Relaxed structures: Sr2HfTiO6

In Sr2HfTiO6, every Ti atom was replaced by Zr, Nb, Sn or Pb. Each began in the structure of Sr2HfTiO6, and the atoms and the lattice relaxed within its symmetry.

Sr2HfPbO6 (P4/m), unstable to distortion according to a learned potential, relaxed in PBEsol (VASP):
{"group": "P4/m", "cell": {"a": 5.774, "c": 4.216}, "sites": [["Hf", "1d", 0.5, 0.5, 0.5], ["O", "1a", 0, 0, 0], ["O", "1c", 0.5, 0.5, 0], ["O", "4k", 0.1946, 0.3187, 0.5], ["Pb", "1b", 0, 0, 0.5], ["Sr", "2e", 0, 0.5, 0]]}
